Relaxed structures: Ga2TeSe

One point defect at a time was put into Ga2TeSe: Ga vacancy (next to 1 Ga and 3 Se); Te-on-Se antisite. The perfect cell has 32 atoms. Its lattice was held, and the atoms relaxed.

A neutral Ga vacancy (next to 1 Ga and 3 Se) in Ga2TeSe (P-6m2), 32-atom cell, relaxed in PBE+D3(BJ) (GPAW):
{"group": "P3m1", "cell": {"a": 7.867, "c": 16.288}, "sites": [["Ga", "1a", 0, 0, 0.9979], ["Ga", "1c", "2/3", "1/3", 0.4221], ["Ga", "1c", "2/3", "1/3", 0.5729], ["Ga", "3d", 0.0067, 0.5033, 0.0743], ["Ga", "3d", 0.0067, 0.5034, 0.9209], ["Ga", "3d", 0.166, 0.3321, 0.5728], ["Ga", "3d", 0.166, 0.3321, 0.4222], ["Se", "1c", "2/3", "1/3", 0.1375], ["Se", "1c", "2/3", "1/3", 0.8577], ["Se", "3d", 0.1537, 0.3074, 0.8722], ["Se", "3d", 0.1538, 0.3075, 0.1231], ["Te", "1a", 0, 0, 0.3372], ["Te", "1a", 0, 0, 0.6578], ["Te", "3d", 0.0006, 0.5003, 0.3383], ["Te", "3d", 0.0006, 0.5003, 0.6567]]}

A neutral Te-on-Se antisite in Ga2TeSe (P-6m2), 32-atom cell, relaxed in PBE+D3(BJ) (GPAW):
{"group": "P3m1", "cell": {"a": 7.867, "c": 16.288}, "sites": [["Ga", "1a", 0, 0, 0.4247], ["Ga", "1a", 0, 0, 0.5743], ["Ga", "1b", "1/3", "2/3", 0.0774], ["Ga", "1b", "1/3", "2/3", 0.9263], ["Ga", "3d", 0.0012, 0.5006, 0.4238], ["Ga", "3d", 0.0019, 0.5009, 0.5733], ["Ga", "3d", 0.3359, 0.168, 0.0774], ["Ga", "3d", 0.3417, 0.1709, 0.927], ["Se", "1a", 0, 0, 0.1435], ["Se", "3d", 0.0009, 0.5004, 0.1461], ["Se", "3d", 0.5002, 0.0003, 0.8577], ["Te", "1a", 0, 0, 0.8473], ["Te", "1b", "1/3", "2/3", 0.3405], ["Te", "1b", "1/3", "2/3", 0.6575], ["Te", "3d", 0.333, 0.1665, 0.3418], ["Te", "3d", 0.3352, 0.1676, 0.6558]]}
